Relaxed structures: YScTa2O8

One point defect at a time was put into YScTa2O8: Sc-on-Ta antisite (site 2 of 2); Y-on-Ta antisite (site 2 of 2). The perfect cell has 24 atoms. Its lattice was held, and the atoms relaxed.

A neutral Sc-on-Ta antisite (site 2 of 2) in YScTa2O8 (P2), 24-atom cell, spin-polarized, relaxed in PBEsol (VASP):
24
Lattice="-4.5155 0 -5.2887 5.4027 0 -5.0286 -4.9591 -5.6509 -0.13" pbc="T T T"
O -0.305 -0.475 -9.598
O -2.804 -2.385 -8.837
O -2.992 -5.053 -8.66
Ta -1.81 -3.843 -7.819
Y 0.665 -1.164 -7.738
O -5.596 -5.053 -7.076
O -0.593 -5.012 -6.908
O -0.905 -2.295 -6.723
O -3.074 -3.384 -6.271
O -3.267 -0.572 -5.971
O 1.636 -0.475 -5.878
Sc -4.533 -4.546 -5.307
Ta -2.036 -1.804 -5.224
Sc 0.461 -4.546 -5.141
Sc 2.923 -1.852 -5.094
O -0.805 -0.572 -4.476
O -5.881 -3.363 -4.173
O -0.998 -3.384 -4.176
O -3.167 -2.295 -3.724
O -3.478 -5.012 -3.54
Ta -2.262 -3.843 -2.628
Y 0.222 -1.134 -2.579
O -1.268 -2.385 -1.611
O -3.594 -3.363 -1.245

A neutral Y-on-Ta antisite (site 2 of 2) in YScTa2O8 (P2), 24-atom cell, spin-polarized, relaxed in PBEsol (VASP):
24
Lattice="-4.5155 0 -5.2887 5.4027 0 -5.0286 -4.9591 -5.6509 -0.13" pbc="T T T"
O -0.249 -0.319 -9.484
O -2.92 -2.54 -8.878
O -2.901 -5.13 -8.668
Ta -1.807 -3.891 -7.755
Y 0.665 -1.222 -7.738
O -5.687 -5.13 -7.068
O -0.624 -5.084 -6.831
O -0.918 -2.305 -6.699
O -3.085 -3.341 -6.271
O -3.269 -0.539 -5.995
O 1.579 -0.319 -5.992
Sc -4.602 -4.487 -5.367
Ta -2.036 -1.747 -5.224
Sc 0.53 -4.487 -5.08
Y 2.923 -1.724 -5.094
O -0.803 -0.539 -4.453
O -0.987 -3.341 -4.176
O -5.858 -3.339 -4.053
O -3.154 -2.305 -3.748
O -3.448 -5.084 -3.616
Ta -2.265 -3.891 -2.692
Y 0.222 -1.165 -2.579
O -1.152 -2.54 -1.569
O -3.616 -3.339 -1.365
